Relaxed structures from a DFT study of interstitial Co in TiO2 (I41/amd)

They can include metastable forms and reference structures, such as a clean host or a free molecule. Learned potentials proposed many of the starting structures, and made any amorphous part.

A periodic cell (CoO96Ti48, charge +3, atomic moments summing to 1.9 μB), relaxed in r2SCAN:
145
Lattice="0 -7.5551 9.58 0 7.5551 9.58 -11.3326 -7.5551 0" pbc="T T T"
O -3.755 -2.832 0.848
Ti -11.208 -8.39 1.194
Ti -7.606 -4.722 1.176
O -1.89 -1.13 1.48
O -5.699 -4.714 1.587
O -3.764 -4.779 3.147
O -3.764 -0.884 3.147
O -0.014 -0.887 3.147
O -7.559 -4.709 3.18
Ti -9.426 -8.495 3.603
Ti -9.447 -4.724 3.596
Ti -5.685 -4.724 3.604
Ti -1.892 -0.936 3.62
O -9.434 -6.607 3.991
O -5.674 -6.614 3.991
O -5.621 -2.833 3.975
O -1.888 -2.832 3.963
O -1.887 0.947 3.975
O -1.889 -4.722 5.545
O -1.891 -0.943 5.546
O -9.443 -8.5 5.563
O -9.476 -4.718 5.583
O -5.672 -4.72 5.563
O -5.672 -0.945 5.564
O -1.891 2.827 5.577
Ti -9.454 -10.388 5.961
Ti -9.436 -6.608 5.978
Ti -5.676 -6.613 5.98
Ti -9.408 -2.833 5.966
Ti -5.655 -2.833 5.961
Ti -1.887 -2.833 5.967
Ti -1.89 0.959 5.99
O -7.557 -6.61 6.378
O -3.777 -6.589 6.384
O -7.554 -2.833 6.362
O -3.771 -2.832 6.369
O -0.007 -2.832 6.37
O -3.776 0.926 6.384
O -0.004 0.926 6.384
O -0.06 4.722 6.449
O -9.454 -10.388 7.946
O -5.656 -2.833 7.945
O -1.889 -2.834 7.948
O -1.89 -6.654 7.963
O -9.442 -6.617 7.962
O -5.671 -6.602 7.962
O -9.409 -2.831 7.959
O -5.67 0.937 7.962
O -1.89 0.988 7.963
Ti -11.327 -6.619 8.348
Ti -3.786 -6.599 8.348
Ti -11.241 -2.834 8.344
Ti -3.786 0.939 8.348
Ti -7.597 -10.387 8.375
Ti -7.558 -6.609 8.373
Ti -7.515 -2.831 8.374
Ti -3.771 -2.831 8.351
Ti -0.008 -2.833 8.352
Ti -7.558 0.946 8.373
O -1.889 4.724 8.367
O -7.568 -8.5 8.779
O -3.858 -8.496 8.799
O -11.253 -4.723 8.799
O -7.542 -4.719 8.778
O -3.774 -4.721 8.776
O -0.003 -4.722 8.777
O -11.253 -0.941 8.8
O -7.54 -0.945 8.778
O -3.773 -0.943 8.775
O -0.003 -0.943 8.776
O -3.857 2.832 8.799
O -3.783 -2.832 10.35
Co -1.89 4.723 10.312
O -11.329 -10.387 10.35
O -7.585 -10.387 10.357
O -7.555 -6.609 10.361
O -3.735 -6.586 10.373
O -0.048 -6.587 10.374
O -7.528 -2.832 10.356
O -7.556 0.945 10.361
O -3.735 0.922 10.373
O -0.046 0.922 10.372
O -0.024 4.723 10.428
Ti -7.607 -8.498 10.756
Ti -3.904 -8.388 10.773
Ti -11.207 -4.831 10.773
Ti -7.503 -4.722 10.757
Ti -3.769 -4.689 10.77
Ti -0.008 -4.69 10.77
Ti -3.769 -0.976 10.769
Ti -0.008 -0.976 10.77
Ti -7.503 -0.944 10.757
Ti -3.903 2.724 10.772
O -1.889 3.021 11.059
O -9.459 -12.286 11.178
O -9.459 -8.487 11.178
O -5.7 -8.505 11.168
O -9.411 -4.715 11.167
O -5.652 -4.73 11.179
O -1.889 -4.688 11.181
O -1.889 -0.974 11.18
O -9.411 -0.949 11.167
O -5.652 -0.934 11.179
O -0.015 2.777 12.726
O -7.559 -8.511 12.761
O -7.551 -4.709 12.761
O -3.773 -4.711 12.759
O -0.004 -4.711 12.759
O -7.551 -0.958 12.761
O -3.774 -0.955 12.758
O -0.004 -0.955 12.758
Ti -9.449 -8.495 13.176
Ti -5.688 -8.495 13.184
Ti -1.889 -4.752 13.153
Ti -9.424 -4.724 13.183
Ti -5.662 -4.724 13.177
Ti -5.663 -0.941 13.177
Ti -1.891 -0.911 13.152
Ti -1.889 2.827 13.199
O -9.449 -10.387 13.581
O -9.436 -6.613 13.57
O -5.673 -6.606 13.571
O -9.486 -2.833 13.555
O -5.658 -2.833 13.583
O -1.887 -2.832 13.594
O -1.888 0.943 13.554
O -9.443 -4.72 15.143
O -9.477 -8.502 15.163
O -5.639 -4.718 15.164
O -5.638 -0.947 15.164
O -1.892 -0.936 15.156
Ti -5.701 -2.833 15.548
Ti -1.889 -2.833 15.461
Ti -9.437 -6.612 15.559
Ti -5.676 -6.608 15.56
Ti -1.89 0.93 15.571
O -7.557 -2.831 15.944
O -7.557 -6.61 15.959
O -3.719 -2.832 16.029
O -0.004 0.965 15.964
O -9.442 -6.603 17.542
O -5.702 -2.834 17.541
Ti -11.328 -6.603 17.929
Ti -3.87 -2.829 17.924
O -7.569 -4.72 18.358

A periodic cell (CoO96Ti48, charge +1, atomic moments summing to 2 μB), relaxed in r2SCAN:
145
Lattice="0 -7.5551 9.58 0 7.5551 9.58 -11.3326 -7.5551 0" pbc="T T T"
O -3.889 -2.826 0.823
Ti -11.263 -8.442 1.22
Ti -7.574 -4.723 1.204
O -5.687 -4.75 1.618
O -1.888 -1.001 1.586
O -11.33 -8.482 3.19
O -7.558 -4.718 3.199
O -3.775 -4.742 3.184
O -3.779 -0.927 3.19
Ti -9.43 -8.496 3.613
Ti -9.445 -4.723 3.605
Ti -5.676 -4.725 3.611
Ti -5.682 -0.941 3.616
Ti -1.89 -0.936 3.617
O -9.438 -6.609 4.01
O -5.664 -6.612 4.01
O -5.651 -2.834 4.002
O -1.886 -2.834 4
O -1.887 0.951 4.005
O -9.447 -8.499 5.589
O -9.447 -4.721 5.591
O -5.667 -4.723 5.589
O -1.892 -4.724 5.581
O -5.67 -0.943 5.59
O -1.892 -0.943 5.582
O -1.891 2.833 5.601
Ti -9.455 -10.389 5.988
Ti -9.441 -6.61 5.997
Ti -5.673 -6.613 5.997
Ti -9.415 -2.833 5.98
Ti -5.658 -2.834 5.988
Ti -1.891 -2.834 5.987
Ti -5.673 0.946 5.998
Ti -1.891 0.948 6
O -7.557 -6.608 6.402
O -3.78 -6.607 6.4
O -11.327 -2.827 6.401
O -7.542 -2.832 6.393
O -3.773 -2.831 6.398
O -0.008 -2.831 6.397
O -3.78 0.943 6.401
O -0.002 0.942 6.401
O -9.455 -10.389 7.978
O -9.444 -6.613 7.983
O -5.668 -6.615 7.984
O -1.89 -6.614 7.981
O -9.41 -2.831 7.971
O -5.657 -2.834 7.979
O -1.89 -2.834 7.978
O -5.669 0.943 7.984
O -1.891 0.953 7.982
O -1.889 4.674 8.061
Ti -11.272 -2.838 8.349
Ti -7.583 -10.387 8.393
Ti -7.557 -6.609 8.391
Ti -3.781 -6.608 8.379
Ti -0.002 -6.609 8.379
Ti -7.53 -2.831 8.395
Ti -3.774 -2.831 8.386
Ti -0.008 -2.832 8.385
Ti -7.558 0.946 8.392
Ti -3.782 0.945 8.38
Ti -0.001 0.943 8.379
O -7.566 -8.5 8.798
O -3.775 -8.499 8.8
O -11.307 -4.725 8.797
O -7.542 -4.721 8.798
O -3.771 -4.721 8.797
O -0.004 -4.721 8.797
O -7.541 -0.945 8.799
O -3.771 -0.944 8.797
O -0.005 -0.944 8.797
O -3.801 2.83 8.798
O -0.002 6.611 8.8
Co -1.892 4.755 10.178
O -7.559 -10.387 10.381
O -7.558 -6.61 10.377
O -3.774 -6.598 10.382
O -0.007 -6.598 10.382
O -11.227 -2.826 10.403
O -7.553 -2.832 10.382
O -3.779 -2.831 10.378
O -0.001 -2.831 10.377
O -7.556 0.945 10.377
O -3.765 0.937 10.384
O -0.016 0.937 10.383
Ti -7.579 -8.498 10.783
Ti -3.847 -8.441 10.801
Ti -11.269 -4.769 10.79
Ti -7.532 -4.723 10.784
Ti -3.771 -4.706 10.787
Ti -0.002 -4.707 10.787
Ti -3.769 -0.955 10.787
Ti -0.004 -0.956 10.786
Ti -7.528 -0.942 10.784
Ti -3.837 2.788 10.79
O -9.45 -12.279 11.195
O -9.452 -8.492 11.195
O -5.693 -8.464 11.201
O -9.422 -4.749 11.197
O -5.659 -4.724 11.195
O -1.888 -4.71 11.198
O -1.888 -0.953 11.2
O -9.417 -0.91 11.2
O -5.656 -0.936 11.194
O -1.888 2.937 11.161
O -7.561 -8.506 12.78
O -7.55 -4.718 12.779
O -3.774 -4.716 12.777
O -0.001 -4.717 12.776
O -7.547 -0.951 12.78
O -3.773 -0.953 12.777
O -0.002 -0.952 12.777
O -0.001 2.811 12.764
Ti -9.447 -8.497 13.187
Ti -9.433 -4.724 13.191
Ti -5.664 -4.723 13.186
Ti -1.888 -4.719 13.186
Ti -5.662 -0.942 13.186
Ti -1.889 -0.95 13.189
Ti -1.888 2.823 13.195
O -9.44 -10.388 13.585
O -9.441 -6.612 13.59
O -5.667 -6.608 13.591
O -9.455 -2.833 13.581
O -5.666 -2.833 13.585
O -1.885 -2.835 13.619
O -1.887 0.938 13.583
O -9.445 -8.498 15.171
O -9.449 -4.722 15.168
O -5.668 -4.721 15.172
O -5.67 -0.944 15.171
O -1.891 -0.947 15.184
Ti -9.441 -6.612 15.577
Ti -5.696 -2.833 15.561
Ti -1.89 -2.836 15.586
Ti -1.891 0.939 15.579
O -7.558 -6.608 15.982
O -7.571 -2.831 15.972
O -3.785 -2.826 15.981
O -0.002 0.948 15.98
O -9.445 -6.616 17.564
O -5.701 -2.833 17.55
Ti -3.839 -2.834 17.929
O -7.566 -4.721 18.378

A periodic cell (CoO96Ti48, charge +2, atomic moments summing to 2.9 μB), relaxed in r2SCAN:
145
Lattice="0 -7.5551 9.58 0 7.5551 9.58 -11.3326 -7.5551 0" pbc="T T T"
O -3.904 -2.832 0.824
Ti -11.227 -8.433 1.212
Ti -7.598 -4.726 1.203
O -1.889 -1.135 1.53
O -5.701 -4.754 1.617
O -3.77 -4.765 3.172
O -7.561 -4.711 3.204
O -3.771 -0.899 3.171
O -0.007 -0.9 3.171
Ti -9.427 -8.493 3.619
Ti -9.451 -4.726 3.616
Ti -5.685 -4.727 3.621
Ti -5.687 -0.938 3.621
Ti -1.891 -0.936 3.617
O -9.438 -6.608 4.014
O -5.67 -6.613 4.014
O -5.629 -2.833 3.997
O -1.888 -2.833 3.987
O -1.888 0.952 4.002
O -9.444 -8.499 5.586
O -9.455 -4.721 5.6
O -5.669 -4.722 5.587
O -1.889 -4.72 5.561
O -5.669 -0.944 5.587
O -1.89 -0.945 5.561
O -1.89 2.832 5.619
Ti -9.459 -10.388 5.982
Ti -9.44 -6.61 6.003
Ti -5.672 -6.614 6.004
Ti -9.404 -2.834 5.976
Ti -5.651 -2.834 5.982
Ti -1.889 -2.833 5.982
Ti -5.673 0.946 6.003
Ti -1.89 0.952 6.003
O -7.556 -6.611 6.404
O -3.777 -6.595 6.405
O -7.539 -2.833 6.389
O -3.769 -2.832 6.396
O -0.01 -2.832 6.395
O -3.778 0.93 6.404
O -0.002 0.93 6.404
O -0.007 4.721 6.432
O -9.461 -10.388 7.974
O -9.444 -6.61 7.987
O -5.668 -6.61 7.987
O -1.89 -6.625 7.982
O -9.395 -2.832 7.975
O -5.65 -2.833 7.974
O -1.889 -2.833 7.975
O -5.668 0.945 7.987
O -1.89 0.959 7.981
O -1.888 4.723 8.172
Ti -7.606 -10.387 8.399
Ti -7.557 -6.61 8.395
Ti -3.78 -6.603 8.378
Ti -0.001 -6.605 8.378
Ti -11.22 -2.833 8.359
Ti -7.506 -2.832 8.399
Ti -3.767 -2.831 8.387
Ti -0.013 -2.832 8.386
Ti -7.557 0.946 8.395
Ti -3.781 0.942 8.377
Ti -0.001 0.94 8.377
O -7.573 -8.501 8.801
O -3.814 -8.495 8.803
O -11.296 -4.725 8.802
O -7.536 -4.72 8.801
O -3.773 -4.721 8.805
O -0.004 -4.721 8.805
O -11.295 -0.94 8.802
O -7.535 -0.945 8.801
O -3.772 -0.943 8.805
O -0.004 -0.944 8.804
O -3.812 2.831 8.803
Co -1.892 4.722 10.159
O -11.329 -10.387 10.38
O -7.574 -10.388 10.383
O -7.556 -6.61 10.379
O -3.739 -6.601 10.393
O -0.042 -6.601 10.392
O -11.209 -2.832 10.402
O -7.538 -2.833 10.383
O -3.783 -2.832 10.38
O -7.556 0.945 10.379
O -3.739 0.936 10.392
O -0.04 0.936 10.391
Ti -7.599 -8.497 10.783
Ti -3.886 -8.431 10.793
Ti -11.226 -4.788 10.792
Ti -7.512 -4.726 10.783
Ti -3.765 -4.704 10.794
Ti -0.011 -4.704 10.794
Ti -3.765 -0.961 10.794
Ti -0.012 -0.962 10.794
Ti -7.512 -0.942 10.783
Ti -3.884 2.767 10.793
O -1.889 3.025 11.11
O -9.458 -12.292 11.202
O -9.458 -8.482 11.202
O -5.702 -8.466 11.197
O -9.41 -4.754 11.196
O -5.653 -4.738 11.201
O -1.889 -4.694 11.212
O -1.889 -0.97 11.212
O -9.41 -0.911 11.196
O -5.652 -0.927 11.201
O -7.561 -8.511 12.784
O -7.549 -4.71 12.784
O -3.773 -4.706 12.785
O -0.004 -4.707 12.785
O -7.549 -0.956 12.783
O -3.773 -0.959 12.785
O -0.005 -0.959 12.785
O -0.007 2.79 12.751
Ti -9.452 -8.494 13.196
Ti -9.426 -4.727 13.199
Ti -5.66 -4.726 13.195
Ti -1.889 -4.721 13.2
Ti -5.661 -0.939 13.195
Ti -1.89 -0.943 13.2
Ti -1.888 2.827 13.197
O -9.439 -10.388 13.595
O -9.439 -6.613 13.594
O -5.67 -6.608 13.594
O -9.479 -2.833 13.576
O -5.669 -2.833 13.595
O -1.889 0.937 13.582
O -1.887 -2.833 13.655
O -9.456 -8.5 15.18
O -9.444 -4.721 15.166
O -5.657 -4.721 15.179
O -5.656 -0.945 15.179
O -1.889 -0.943 15.199
Ti -9.44 -6.612 15.583
Ti -5.704 -2.834 15.557
Ti -1.888 -2.834 15.589
Ti -1.89 0.936 15.583
O -7.556 -6.61 15.984
O -7.571 -2.832 15.969
O -3.771 -2.832 16.013
O -0.002 0.96 15.984
O -9.444 -6.609 17.567
O -5.715 -2.834 17.555
Ti -3.892 -2.83 17.939
O -7.574 -4.72 18.381

A periodic cell (CoO96Ti48, charge +4, atomic moments summing to 2.9 μB), relaxed in r2SCAN:
145
Lattice="0 -7.5551 9.58 0 7.5551 9.58 -11.3326 -7.5551 0" pbc="T T T"
O -3.69 -2.832 0.897
Ti -11.199 -8.355 1.201
Ti -7.61 -4.723 1.17
O -1.89 -1.119 1.471
O -5.7 -4.7 1.581
O -3.762 -4.784 3.145
O -3.762 -0.879 3.145
O -0.017 -0.882 3.145
O -7.56 -4.71 3.176
Ti -9.421 -8.495 3.602
Ti -9.447 -4.727 3.59
Ti -5.691 -4.724 3.604
Ti -1.893 -0.933 3.63
O -9.432 -6.606 3.986
O -5.675 -6.614 3.987
O -5.62 -2.832 3.97
O -1.888 -2.832 3.953
O -1.887 0.947 3.968
O -1.89 -4.725 5.545
O -1.892 -0.94 5.545
O -9.443 -8.499 5.558
O -9.487 -4.715 5.58
O -5.673 -4.72 5.559
O -5.673 -0.944 5.56
O -1.892 2.828 5.561
Ti -9.459 -10.387 5.948
Ti -9.389 -2.833 5.948
Ti -5.65 -2.833 5.948
Ti -9.434 -6.607 5.974
Ti -5.678 -6.613 5.976
Ti -1.888 -2.833 5.957
Ti -1.889 0.965 5.989
O -7.556 -6.61 6.373
O -3.776 -6.589 6.382
O -7.553 -2.833 6.355
O -3.77 -2.832 6.357
O -0.008 -2.831 6.357
O -3.776 0.927 6.381
O -0.004 0.927 6.381
O -0.089 4.721 6.48
O -9.462 -10.387 7.936
O -5.649 -2.833 7.936
O -1.889 -2.834 7.937
O -1.89 -6.681 7.961
O -9.442 -6.61 7.957
O -5.67 -6.61 7.958
O -9.392 -2.83 7.961
O -5.67 0.945 7.958
O -1.889 1.014 7.961
Ti -11.325 -6.62 8.338
Ti -3.788 -6.597 8.338
Ti -11.186 -2.835 8.333
Ti -3.764 -2.83 8.338
Ti -0.014 -2.833 8.338
Ti -3.788 0.938 8.339
Ti -7.624 -10.387 8.377
Ti -7.558 -6.609 8.369
Ti -7.488 -2.831 8.376
Ti -7.558 0.946 8.369
O -1.889 4.723 8.512
O -7.576 -8.5 8.774
O -3.877 -8.51 8.816
O -11.235 -4.709 8.815
O -7.535 -4.719 8.774
O -3.771 -4.724 8.764
O -0.005 -4.725 8.764
O -11.237 -0.955 8.816
O -7.532 -0.945 8.774
O -3.771 -0.94 8.764
O -0.006 -0.94 8.764
O -3.874 2.846 8.816
O -11.328 -10.387 10.336
O -7.521 -2.832 10.35
O -3.784 -2.832 10.336
Co -1.889 4.723 10.337
O -7.593 -10.387 10.35
O -7.556 -6.609 10.357
O -3.736 -6.576 10.368
O -0.049 -6.577 10.369
O -7.556 0.945 10.357
O -3.736 0.913 10.369
O -0.046 0.912 10.367
O -0.089 4.723 10.476
Ti -7.611 -8.498 10.75
Ti -3.914 -8.354 10.781
Ti -11.198 -4.865 10.781
Ti -7.499 -4.723 10.75
Ti -3.771 -4.679 10.763
Ti -0.006 -4.68 10.763
Ti -3.771 -0.985 10.763
Ti -0.006 -0.985 10.763
Ti -7.499 -0.943 10.751
Ti -3.912 2.691 10.781
O -1.89 3.009 11.05
O -9.459 -12.284 11.173
O -9.459 -8.489 11.173
O -5.702 -8.518 11.162
O -9.41 -4.703 11.161
O -5.651 -4.728 11.174
O -1.889 -4.688 11.168
O -9.411 -0.96 11.16
O -1.889 -0.974 11.168
O -5.651 -0.935 11.174
O -3.774 -4.712 12.749
O -0.003 -4.711 12.749
O -3.774 -0.955 12.749
O -0.004 -0.954 12.748
O -0.017 2.772 12.724
O -7.56 -8.51 12.757
O -7.55 -4.709 12.757
O -7.55 -0.957 12.756
Ti -1.888 -4.765 13.131
Ti -1.891 -0.899 13.132
Ti -9.45 -8.491 13.17
Ti -5.695 -8.494 13.184
Ti -9.417 -4.724 13.182
Ti -5.661 -4.727 13.171
Ti -5.663 -0.936 13.171
Ti -1.888 2.824 13.209
O -9.488 -2.832 13.549
O -1.888 0.943 13.548
O -9.449 -10.387 13.58
O -9.434 -6.614 13.566
O -5.675 -6.605 13.567
O -5.658 -2.832 13.582
O -1.887 -2.833 13.558
O -9.442 -4.72 15.138
O -1.892 -0.938 15.141
O -9.487 -8.504 15.16
O -5.629 -4.716 15.161
O -5.628 -0.949 15.161
Ti -1.889 -2.833 15.402
Ti -5.721 -2.833 15.53
Ti -9.434 -6.613 15.555
Ti -5.678 -6.607 15.557
Ti -1.89 0.924 15.569
O -7.558 -2.831 15.936
O -7.557 -6.609 15.953
O -0.005 0.964 15.961
O -3.692 -2.831 16.06
O -9.443 -6.612 17.538
O -5.719 -2.834 17.542
Ti -11.326 -6.602 17.918
Ti -3.926 -2.829 17.913
O -7.577 -4.72 18.353

A periodic cell (CoO96Ti48, charge +5), relaxed in r2SCAN:
145
Lattice="0 -7.5551 9.58 0 7.5551 9.58 -11.3326 -7.5551 0" pbc="T T T"
O -3.739 -2.833 0.852
Ti -11.154 -8.373 1.187
Ti -7.63 -4.728 1.168
O -1.888 -1.214 1.372
O -5.715 -4.71 1.574
O -3.73 -4.778 3.111
O -3.728 -0.885 3.111
O -0.045 -0.887 3.111
O -7.558 -4.705 3.182
Ti -9.413 -8.495 3.603
Ti -9.456 -4.732 3.596
Ti -5.696 -4.726 3.606
Ti -1.888 -0.936 3.69
O -9.442 -6.609 3.985
O -5.665 -6.612 3.986
O -5.593 -2.833 3.961
O -1.887 -2.833 3.969
O -1.886 0.947 3.974
O -9.447 -8.499 5.551
O -9.497 -4.714 5.585
O -5.665 -4.721 5.553
O -1.887 -4.729 5.562
O -5.665 -0.944 5.553
O -1.89 -0.936 5.562
O -1.89 2.831 5.562
Ti -9.472 -10.388 5.94
Ti -9.372 -2.832 5.942
Ti -5.636 -2.833 5.941
Ti -9.433 -6.602 5.976
Ti -5.676 -6.619 5.978
Ti -1.888 -2.833 5.979
Ti -1.887 0.992 6.001
O -7.543 -2.834 6.345
O -7.555 -6.612 6.369
O -3.773 -6.583 6.382
O -3.763 -2.832 6.362
O -0.015 -2.833 6.363
O -3.773 0.919 6.382
O -0.004 0.917 6.382
O -0.124 4.721 6.517
O -9.469 -10.386 7.928
O -5.64 -2.834 7.928
O -1.888 -2.833 7.949
O -1.889 -6.677 7.962
O -9.443 -6.599 7.96
O -5.667 -6.621 7.961
O -9.362 -2.831 7.963
O -5.667 0.956 7.96
O -1.887 1.012 7.962
Ti -11.325 -6.628 8.337
Ti -3.785 -6.59 8.337
Ti -3.783 0.933 8.336
Ti -7.652 -10.388 8.388
Ti -7.556 -6.61 8.37
Ti -11.12 -2.836 8.353
Ti -7.459 -2.833 8.386
Ti -3.764 -2.829 8.35
Ti -0.013 -2.836 8.352
Ti -7.556 0.945 8.369
O -1.889 4.723 8.664
O -7.588 -8.501 8.774
O -3.858 -8.508 8.793
O -11.252 -4.711 8.794
O -7.522 -4.72 8.773
O -3.775 -4.724 8.77
O 0 -4.725 8.771
O -11.252 -0.954 8.794
O -7.519 -0.946 8.773
O -3.776 -0.941 8.77
O -0.001 -0.941 8.77
O -3.856 2.843 8.793
O -11.319 -10.388 10.342
O -3.788 -2.832 10.341
Co -1.888 4.722 10.348
O -7.61 -10.388 10.353
O -7.553 -6.611 10.355
O -3.709 -6.591 10.37
O -0.07 -6.592 10.37
O -7.499 -2.833 10.352
O -7.555 0.944 10.355
O -3.705 0.926 10.369
O -0.068 0.926 10.37
O -0.037 4.722 10.433
Ti -7.631 -8.495 10.748
Ti -7.476 -4.727 10.746
Ti -7.476 -0.941 10.747
Ti -3.953 -8.372 10.766
Ti -11.155 -4.849 10.766
Ti -3.765 -4.687 10.764
Ti -0.009 -4.689 10.764
Ti -3.765 -0.977 10.763
Ti -0.01 -0.979 10.765
Ti -3.953 2.706 10.766
O -1.887 3.104 10.953
O -9.465 -12.304 11.18
O -9.464 -8.473 11.18
O -5.716 -8.513 11.155
O -9.392 -4.71 11.154
O -5.643 -4.748 11.179
O -1.887 -4.689 11.166
O -9.392 -0.956 11.153
O -1.888 -0.976 11.166
O -5.643 -0.917 11.178
O -0.046 2.777 12.691
O -7.558 -8.514 12.763
O -7.549 -4.705 12.761
O -3.77 -4.71 12.75
O -0.004 -4.71 12.751
O -7.549 -0.961 12.761
O -3.771 -0.955 12.75
O -0.005 -0.954 12.751
Ti -1.886 -4.773 13.124
Ti -1.889 -0.892 13.124
Ti -9.458 -8.486 13.176
Ti -5.699 -8.494 13.186
Ti -9.411 -4.726 13.184
Ti -5.651 -4.733 13.175
Ti -5.653 -0.933 13.175
Ti -1.889 2.825 13.27
O -9.513 -2.833 13.54
O -1.887 -2.833 13.539
O -9.448 -10.387 13.584
O -9.444 -6.61 13.565
O -5.663 -6.61 13.565
O -5.659 -2.833 13.584
O -1.888 0.943 13.553
O -9.446 -4.721 15.132
O -1.89 -0.942 15.142
O -9.497 -8.506 15.164
O -5.614 -4.714 15.164
O -5.614 -0.952 15.165
Ti -1.89 -2.833 15.369
Ti -5.738 -2.834 15.522
Ti -9.433 -6.618 15.558
Ti -5.676 -6.603 15.559
Ti -1.887 0.897 15.582
O -7.555 -6.61 15.949
O -7.568 -2.833 15.926
O -0.004 0.97 15.963
O -3.657 -2.832 16.097
O -9.443 -6.622 17.541
O -5.748 -2.834 17.544
Ti -11.326 -6.599 17.916
Ti -3.991 -2.829 17.933
O -7.589 -4.721 18.354

A periodic cell (CoO48Ti24, charge +3, atomic moments summing to 2 μB), relaxed in r2SCAN:
73
Lattice="0 0 9.58 -7.5551 7.5551 0 -9.4438 -1.8888 4.79" pbc="T T T"
Ti -3.73 2.889 1.198
Ti -7.44 6.738 1.198
O -9.446 6.516 1.498
O -5.636 2.87 1.594
O -7.565 2.784 3.154
O -3.772 2.857 3.183
O -11.316 6.662 3.151
O -7.578 6.664 3.152
Ti -5.68 -0.927 3.609
Ti -9.44 2.795 3.649
Ti -5.661 2.836 3.602
Ti -9.456 6.657 3.657
O -9.445 0.94 3.996
O -5.651 0.954 3.997
O -1.883 0.97 3.997
O -13.174 4.737 3.996
O -9.428 4.731 3.991
O -5.699 4.726 3.994
O -9.46 -0.912 5.591
O -5.685 -0.933 5.577
O -9.455 2.846 5.574
O -5.676 2.844 5.577
O -13.202 2.855 5.569
O -9.462 6.618 5.573
Ti -1.906 0.94 6.006
Ti -9.425 0.968 6.012
Ti -5.665 0.957 5.986
Ti -13.208 4.747 5.963
Ti -9.437 4.726 5.982
Ti -5.678 4.712 5.964
O -11.32 0.975 6.4
O -7.554 0.967 6.393
O -3.779 0.971 6.392
O -15.09 4.699 6.379
O -7.561 4.736 6.396
O -11.33 4.75 6.398
O -5.665 0.946 7.971
O -1.893 0.902 7.975
O -9.438 0.987 7.976
O -13.236 4.729 7.975
O -9.439 4.723 7.984
O -5.649 4.726 7.971
Ti -11.37 4.746 8.314
Ti -7.518 4.723 8.319
Ti -7.545 0.942 8.365
Ti -11.333 0.964 8.366
Ti -3.779 0.969 8.365
Ti -15.121 4.726 8.394
O -7.562 -0.938 8.784
O -3.756 2.846 8.782
O -11.367 2.867 8.817
O -7.501 2.857 8.815
O -11.378 6.605 8.815
O -7.51 6.601 8.817
O -11.315 0.935 10.383
O -7.579 0.923 10.377
O -3.766 0.988 10.378
O -15.145 4.719 10.359
O -11.227 4.736 10.472
O -7.664 4.728 10.462
Ti -7.603 -0.984 10.771
Ti -11.452 2.73 10.769
Ti -7.423 2.707 10.774
Co -9.446 4.736 10.774
Ti -11.471 6.754 10.775
O -9.439 2.952 11.092
O -9.457 -0.943 11.19
O -5.701 -0.949 11.17
O -13.245 2.878 11.165
O -11.309 2.8 12.732
O -7.557 -0.954 12.765
Ti -9.443 -0.951 13.153
Ti -13.209 2.846 13.186

A periodic cell (CoO48Ti24, charge +2, atomic moments summing to 2.9 μB), relaxed in r2SCAN:
73
Lattice="0 0 9.58 -7.5551 7.5551 0 -9.4438 -1.8888 4.79" pbc="T T T"
Ti -3.793 2.849 1.2
Ti -7.457 6.69 1.279
O -5.685 2.933 1.606
O -9.468 6.72 1.611
O -7.557 2.84 3.191
O -3.793 2.785 3.173
O -11.373 6.628 3.211
O -7.565 6.605 3.204
Ti -5.746 -0.937 3.633
Ti -9.43 2.814 3.589
Ti -5.668 2.83 3.594
Ti -9.484 6.623 3.63
O -9.445 0.942 4.012
O -5.707 0.945 3.999
O -1.884 0.946 4.007
O -13.198 4.722 4.005
O -9.445 4.726 4
O -5.621 4.728 4.001
O -9.385 -0.937 5.598
O -5.737 -0.943 5.584
O -13.19 2.832 5.577
O -9.475 2.839 5.578
O -5.651 2.84 5.587
O -9.468 6.614 5.586
Ti -13.218 4.724 5.943
Ti -9.454 0.972 6.004
Ti -5.691 0.955 5.992
Ti -1.929 0.971 5.997
Ti -9.429 4.717 5.955
Ti -5.612 4.723 5.952
O -11.344 0.912 6.388
O -3.802 0.944 6.394
O -7.566 1.001 6.413
O -15.096 4.65 6.395
O -11.348 4.736 6.381
O -7.54 4.712 6.375
O -5.673 0.852 7.98
O -9.458 0.985 7.987
O -1.914 0.974 7.981
O -9.445 4.621 7.974
O -13.261 4.802 7.98
O -5.624 4.763 7.972
Ti -7.432 4.648 8.298
Ti -11.457 4.651 8.307
Ti -11.349 0.924 8.371
Ti -7.565 0.936 8.385
Ti -3.807 0.946 8.377
Ti -15.139 4.727 8.432
O -7.612 -0.936 8.798
O -11.417 2.833 8.777
O -7.458 2.833 8.791
O -3.792 2.828 8.781
O -11.185 6.589 8.821
O -7.712 6.588 8.814
Co -9.457 5.67 9.583
O -7.729 4.751 10.345
O -11.357 0.955 10.363
O -7.567 0.957 10.384
O -3.9 0.952 10.374
O -15.159 4.729 10.37
O -11.201 4.752 10.352
Ti -7.636 -0.926 10.777
Ti -11.316 2.832 10.773
Ti -7.551 2.839 10.788
Ti -11.481 6.692 10.867
O -5.734 -0.977 11.193
O -9.481 -0.923 11.199
O -9.444 2.811 11.184
O -13.2 2.903 11.176
O -7.602 -1.006 12.779
O -11.321 2.82 12.756
Ti -9.485 -0.935 13.182
Ti -13.166 2.823 13.178
